Relaxed structures: PdCoO2

Films of PdCoO2 with (11-20) faces were cut to different thicknesses. Each has the bulk's composition, and bare surfaces. Indices refer to the conventional cell of the ordered crystal (R-3m). The in-plane lattice was held at the bulk's, and all atoms relaxed.

The (11-20) surface of PdCoO2 (R-3m), 4.2 Å film, relaxed in PBEsol (Quantum ESPRESSO):
12
Lattice="6.1172 0.0049 0 -1.2985 4.6983 0 0 0 15.8135" pbc="T T F"
O 3.599 1.73 6.528
O 1.22 2.973 6.528
Co 3.059 0.002 6.618
Pd -0.649 2.349 6.621
Pd 0 0 7.907
O 1.865 0.593 7.907
Co 2.409 2.352 7.907
O 2.954 4.11 7.907
Co 3.059 0.002 9.196
Pd -0.649 2.349 9.192
O 3.599 1.73 9.286
O 1.22 2.973 9.286

The (11-20) surface of PdCoO2 (R-3m), 5.6 Å film, relaxed in PBEsol (Quantum ESPRESSO):
16
Lattice="6.1172 0.0049 0 -1.2985 4.6983 0 0 0 17.2203" pbc="T T F"
O 3.595 1.741 6.518
O 1.224 2.962 6.518
Co 3.059 0.002 6.598
Pd -0.649 2.349 6.662
Co 2.409 2.352 7.839
Pd 0 0 7.859
O 1.904 0.56 7.908
O 2.915 4.143 7.908
O 3.564 1.794 9.313
O 1.254 2.909 9.313
Co 3.059 0.002 9.382
Pd -0.649 2.349 9.361
Pd 0 0 10.558
Co 2.409 2.352 10.622
O 1.873 0.613 10.702
O 2.945 4.091 10.702

The (11-20) surface of PdCoO2 (R-3m), 7.0 Å film, relaxed in PBEsol (Quantum ESPRESSO):
20
Lattice="6.1172 0.0049 0 -1.2985 4.6983 0 0 0 18.627" pbc="T T F"
O 3.597 1.746 6.52
O 1.222 2.957 6.52
Co 3.059 0.002 6.589
Pd -0.649 2.349 6.674
Co 2.409 2.352 7.847
Pd 0 0 7.898
O 1.907 0.556 7.909
O 2.912 4.147 7.909
Co 3.059 0.002 9.314
O 3.543 1.818 9.314
Pd -0.649 2.349 9.314
O 1.276 2.885 9.314
Pd 0 0 10.729
O 1.907 0.556 10.718
O 2.912 4.147 10.718
Co 2.409 2.352 10.78
Co 3.059 0.002 12.038
Pd -0.649 2.349 11.953
O 3.597 1.746 12.107
O 1.222 2.957 12.107

The (11-20) surface of PdCoO2 (R-3m), 8.4 Å film, relaxed in PBEsol (Quantum ESPRESSO):
24
Lattice="6.1172 0.0049 0 -1.2985 4.6983 0 0 0 20.0338" pbc="T T F"
O 3.596 1.745 6.516
O 1.223 2.958 6.516
Co 3.059 0.002 6.588
Pd -0.649 2.349 6.69
Co 2.409 2.352 7.838
Pd 0 0 7.905
O 1.906 0.556 7.909
O 2.913 4.147 7.909
Co 3.059 0.002 9.322
O 3.543 1.82 9.311
Pd -0.649 2.349 9.349
O 1.275 2.883 9.311
Pd 0 0 10.684
O 1.925 0.534 10.722
Co 2.409 2.352 10.712
O 2.894 4.169 10.722
O 3.562 1.798 12.125
Pd -0.649 2.349 12.129
O 1.256 2.905 12.125
Co 3.059 0.002 12.196
Pd 0 0 13.344
Co 2.409 2.352 13.445
O 1.872 0.609 13.518
O 2.947 4.094 13.518
